Relaxed structures: KTaO3

In KTaO3, every K atom was replaced by Li, Na or Ag. Each began in the structure of KTaO3, and the atoms and the lattice relaxed within its symmetry.

LiTaO3 (Pm-3m), unstable to distortion according to a learned potential, relaxed in PBE (VASP):
{"group": "Pm-3m", "cell": {"a": 3.961}, "sites": [["Li", "1b", 0.5, 0.5, 0.5], ["O", "3d", 0, 0, 0.5], ["Ta", "1a", 0, 0, 0]]}

NaTaO3 (Pm-3m), unstable to distortion according to a learned potential, relaxed in PBE (VASP):
{"group": "Pm-3m", "cell": {"a": 3.98}, "sites": [["Na", "1b", 0.5, 0.5, 0.5], ["O", "3d", 0, 0, 0.5], ["Ta", "1a", 0, 0, 0]]}

AgTaO3 (Pm-3m), held on the lattice of KTaO3, relaxed in PBE (VASP):
{"group": "Pm-3m", "cell": {"a": 4.029}, "sites": [["Ag", "1b", 0.5, 0.5, 0.5], ["O", "3d", 0, 0, 0.5], ["Ta", "1a", 0, 0, 0]]}
